Relaxed structures: NbWS3Se

One point defect at a time was put into NbWS3Se: S-on-W antisite; Se-on-W antisite. The perfect cell has 24 atoms. Its lattice was held, and the atoms relaxed.

A neutral S-on-W antisite in NbWS3Se (P3m1), 24-atom cell, relaxed in PBE+D3(BJ) (VASP):
{"group": "P3m1", "cell": {"a": 6.516, "c": 12.123}, "sites": [["Nb", "1a", 0, 0, 0.7476], ["Nb", "3d", 0.5013, 0.0026, 0.7464], ["S", "1a", 0, 0, 0.3704], ["S", "1b", "1/3", "2/3", 0.3225], ["S", "1b", "1/3", "2/3", 0.617], ["S", "1b", "1/3", "2/3", 0.8747], ["S", "3d", 0.3317, 0.1658, 0.6164], ["S", "3d", 0.3336, 0.1668, 0.8774], ["S", "3d", 0.5105, 0.0209, 0.3856], ["Se", "1a", 0, 0, 0.1107], ["Se", "3d", 0.0037, 0.5018, 0.1115], ["W", "3d", 0.3406, 0.1703, 0.2484]]}

A neutral Se-on-W antisite in NbWS3Se (P3m1), 24-atom cell, relaxed in PBE+D3(BJ) (VASP):
24
Lattice="6.5161 0 0 -3.258 5.6431 0 0 0 12.123" pbc="T T T"
Se 4.814 2.792 1.439
Se 1.521 2.89 1.37
Se -0.006 5.535 1.37
Se 3.145 5.591 1.367
W 4.857 0.855 3.123
W -0.066 3.737 3.143
W 3.158 3.799 3.123
Se 2.173 1.268 3.208
S 4.824 2.798 4.636
S 3.216 5.632 4.586
S 1.527 2.957 4.748
S 0.055 5.507 4.748
S 1.607 0.941 7.514
S 4.87 0.945 7.491
S -0.022 3.762 7.514
S 3.242 3.765 7.491
Nb 3.251 0.016 9.082
Nb 1.628 2.827 9.082
Nb 4.854 2.815 9.08
Nb 3.223 5.636 9.078
S 1.602 0.938 10.65
S 4.871 0.945 10.668
S -0.025 3.761 10.655
S 3.242 3.765 10.668
